Relaxed structures: Si4C3Ge

In Si4C3Ge, one Ge atom in 4 was replaced by P, As or Sn. All runs used one cell of 32 atoms, in which the atoms and the lattice relaxed.

Si4C3Ge (Amm2), relaxed in r2SCAN:
{"group": "Amm2", "cell": {"a": 3.201, "b": 6.67, "c": 9.443}, "sites": [["C", "2b", 0.5, 0, 0.9986], ["C", "4d", 0, 0.2476, 0.7509], ["Ge", "2b", 0.5, 0, 0.4927], ["Si", "2a", 0, 0, 0.124], ["Si", "2a", 0, 0, 0.6565], ["Si", "4e", 0.5, 0.2228, 0.8632]]}

Si4C3Ge (Amm2), relaxed in r2SCAN+D3(BJ)-ATM:
{"group": "Amm2", "cell": {"a": 3.189, "b": 6.652, "c": 9.421}, "sites": [["C", "2b", 0.5, 0, 0.9987], ["C", "4d", 0, 0.2481, 0.7508], ["Ge", "2b", 0.5, 0, 0.4925], ["Si", "2a", 0, 0, 0.1241], ["Si", "2a", 0, 0, 0.6569], ["Si", "4e", 0.5, 0.2225, 0.8631]]}

P substituting for Ge in Si4C3Ge (Amm2), 1 in 4, relaxed in r2SCAN:
{"group": "Imm2", "cell": {"a": 6.611, "b": 12.992, "c": 9.307}, "sites": [["C", "2a", 0, 0, 0.0013], ["C", "2b", 0, 0.5, 0.0014], ["C", "4d", 0, 0.2506, 0.0004], ["C", "8e", 0.2456, 0.3763, 0.253], ["C", "8e", 0.2476, 0.3761, 0.7449], ["Ge", "2a", 0, 0, 0.5034], ["Ge", "4d", 0, 0.2465, 0.5063], ["P", "2b", 0, 0.5, 0.5013], ["Si", "4c", 0.2238, 0.5, 0.1376], ["Si", "4c", 0.2282, 0, 0.135], ["Si", "4d", 0, 0.1244, 0.3418], ["Si", "4d", 0, 0.1255, 0.8762], ["Si", "4d", 0, 0.3741, 0.3531], ["Si", "4d", 0, 0.3758, 0.8745], ["Si", "8e", 0.2221, 0.2513, 0.1379]]}

P substituting for Ge in Si4C3Ge (Amm2), 1 in 4, relaxed in PBEsol:
{"group": "Imm2", "cell": {"a": 6.628, "b": 12.706, "c": 9.366}, "sites": [["C", "2a", 0, 0, 0.9991], ["C", "2b", 0, 0.5, 0.0013], ["C", "4d", 0, 0.2505, 0.9992], ["C", "8e", 0.2436, 0.3765, 0.7444], ["C", "8e", 0.2459, 0.3756, 0.2553], ["Ge", "2a", 0, 0, 0.5106], ["Ge", "4d", 0, 0.2382, 0.5108], ["P", "2b", 0, 0.5, 0.5016], ["Si", "4c", 0.2178, 0.5, 0.1411], ["Si", "4c", 0.2261, 0, 0.1328], ["Si", "4d", 0, 0.1207, 0.3316], ["Si", "4d", 0, 0.1257, 0.8751], ["Si", "4d", 0, 0.37, 0.3527], ["Si", "4d", 0, 0.3758, 0.8735], ["Si", "8e", 0.2175, 0.2516, 0.1389]]}

As substituting for Ge in Si4C3Ge (Amm2), 1 in 4, relaxed in r2SCAN:
{"group": "Imm2", "cell": {"a": 6.659, "b": 12.602, "c": 9.462}, "sites": [["As", "2a", 0, 0, 0.4907], ["C", "2a", 0, 0, 0.0009], ["C", "2b", 0, 0.5, 0.01], ["C", "4d", 0, 0.2505, 0.9971], ["C", "8e", 0.2431, 0.1266, 0.7449], ["C", "8e", 0.2432, 0.1258, 0.2536], ["Ge", "2b", 0, 0.5, 0.4718], ["Ge", "4d", 0, 0.274, 0.4982], ["Si", "4c", 0.2072, 0, 0.8538], ["Si", "4c", 0.2083, 0.5, 0.8629], ["Si", "4d", 0, 0.1255, 0.1254], ["Si", "4d", 0, 0.1331, 0.6472], ["Si", "4d", 0, 0.3736, 0.1254], ["Si", "4d", 0, 0.4006, 0.6777], ["Si", "8e", 0.2258, 0.2488, 0.8644]]}

Sn substituting for Ge in Si4C3Ge (Amm2), 1 in 4, relaxed in r2SCAN:
{"group": "Imm2", "cell": {"a": 6.723, "b": 12.617, "c": 9.6}, "sites": [["C", "2a", 0, 0, 0.9912], ["C", "2b", 0, 0.5, 0.9961], ["C", "4d", 0, 0.2488, 0.0032], ["C", "8e", 0.2428, 0.13, 0.2571], ["C", "8e", 0.2473, 0.1253, 0.7423], ["Ge", "2a", 0, 0, 0.5036], ["Ge", "4d", 0, 0.2727, 0.5018], ["Si", "4c", 0.185, 0, 0.157], ["Si", "4c", 0.2237, 0.5, 0.1296], ["Si", "4d", 0, 0.1246, 0.8733], ["Si", "4d", 0, 0.1335, 0.3524], ["Si", "4d", 0, 0.3726, 0.8777], ["Si", "4d", 0, 0.3956, 0.3212], ["Si", "8e", 0.2262, 0.2478, 0.1343], ["Sn", "2b", 0, 0.5, 0.5418]]}

Sn substituting for Ge in Si4C3Ge (Amm2), 1 in 4, relaxed in PBEsol:
{"group": "Imm2", "cell": {"a": 6.761, "b": 12.586, "c": 9.547}, "sites": [["C", "2a", 0, 0, 0.9989], ["C", "2b", 0, 0.5, 0.9998], ["C", "4d", 0, 0.249, 0.0003], ["C", "8e", 0.244, 0.1278, 0.2559], ["C", "8e", 0.2467, 0.125, 0.7441], ["Ge", "2a", 0, 0, 0.504], ["Ge", "4d", 0, 0.2662, 0.5117], ["Si", "4c", 0.1984, 0, 0.1508], ["Si", "4c", 0.2244, 0.5, 0.1313], ["Si", "4d", 0, 0.1242, 0.8733], ["Si", "4d", 0, 0.1339, 0.3493], ["Si", "4d", 0, 0.3739, 0.8758], ["Si", "4d", 0, 0.3765, 0.3233], ["Si", "8e", 0.2193, 0.2481, 0.1358], ["Sn", "2b", 0, 0.5, 0.5226]]}

Sn substituting for Ge in Si4C3Ge (Amm2), 1 in 4, relaxed in r2SCAN+D3(BJ)-ATM:
{"group": "Imm2", "cell": {"a": 6.704, "b": 12.579, "c": 9.569}, "sites": [["C", "2a", 0, 0, 0.0042], ["C", "2b", 0, 0.5, 0.008], ["C", "4d", 0, 0.2511, 0.9969], ["C", "8e", 0.243, 0.3701, 0.7428], ["C", "8e", 0.2465, 0.3746, 0.2574], ["Ge", "2b", 0, 0.5, 0.4963], ["Ge", "4d", 0, 0.2268, 0.4983], ["Si", "4c", 0.1857, 0.5, 0.843], ["Si", "4c", 0.2236, 0, 0.8703], ["Si", "4d", 0, 0.104, 0.6794], ["Si", "4d", 0, 0.1273, 0.1225], ["Si", "4d", 0, 0.3661, 0.6474], ["Si", "4d", 0, 0.3752, 0.1267], ["Si", "8e", 0.2263, 0.2521, 0.8657], ["Sn", "2a", 0, 0, 0.4585]]}
